Relaxed structures: AuAg2In

In AuAg2In, every In atom was replaced by Cd, Sn or Sb. Each began in the structure of AuAg2In, and the atoms and the lattice relaxed within its symmetry.

AuAg2In (P-3m1), relaxed in PBEsol (our DFT code):
{"group": "P-3m1", "cell": {"a": 3.019, "c": 9.232}, "sites": [["Ag", "2d", "1/3", "2/3", 0.2568], ["Au", "1b", 0, 0, 0.5], ["In", "1a", 0, 0, 0]]}

AuAg2In (P-3m1), relaxed in PBEsol+D3(BJ) (GPAW):
{"group": "P-3m1", "cell": {"a": 2.967, "c": 9.152}, "sites": [["Ag", "2d", "1/3", "2/3", 0.2545], ["Au", "1b", 0, 0, 0.5], ["In", "1a", 0, 0, 0]]}

AuAg2Cd (P-3m1), relaxed in PBEsol+D3(BJ) (GPAW):
{"group": "P-3m1", "cell": {"a": 2.877, "c": 9.324}, "sites": [["Ag", "2d", "1/3", "2/3", 0.251], ["Au", "1b", 0, 0, 0.5], ["Cd", "1a", 0, 0, 0]]}

AuAg2Sn (P-3m1), relaxed in PBEsol+D3(BJ) (GPAW):
{"group": "P-3m1", "cell": {"a": 3.014, "c": 9.141}, "sites": [["Ag", "2d", "1/3", "2/3", 0.2582], ["Au", "1b", 0, 0, 0.5], ["Sn", "1a", 0, 0, 0]]}

AuAg2Sb (P-3m1), relaxed in PBEsol+D3(BJ) (GPAW):
{"group": "P-3m1", "cell": {"a": 3.067, "c": 9.018}, "sites": [["Ag", "2d", "1/3", "2/3", 0.2612], ["Au", "1b", 0, 0, 0.5], ["Sb", "1a", 0, 0, 0]]}

AuAg2Sb (P-3m1), relaxed in r2SCAN (our DFT code):
{"group": "P-3m1", "cell": {"a": 3.174, "c": 9.177}, "sites": [["Ag", "2d", "1/3", "2/3", 0.2659], ["Au", "1b", 0, 0, 0.5], ["Sb", "1a", 0, 0, 0]]}

AuAg2Cd (P-3m1), held on the lattice of AuAg2In, relaxed in PBEsol (our DFT code):
{"group": "P-3m1", "cell": {"a": 3.019, "c": 9.233}, "sites": [["Ag", "2d", "1/3", "2/3", 0.2537], ["Au", "1b", 0, 0, 0.5], ["Cd", "1a", 0, 0, 0]]}

AuAg2Cd (P-3m1), held on the lattice of AuAg2In, relaxed in PBEsol+D3(BJ) (GPAW):
{"group": "P-3m1", "cell": {"a": 2.967, "c": 9.151}, "sites": [["Ag", "2d", "1/3", "2/3", 0.2515], ["Au", "1b", 0, 0, 0.5], ["Cd", "1a", 0, 0, 0]]}
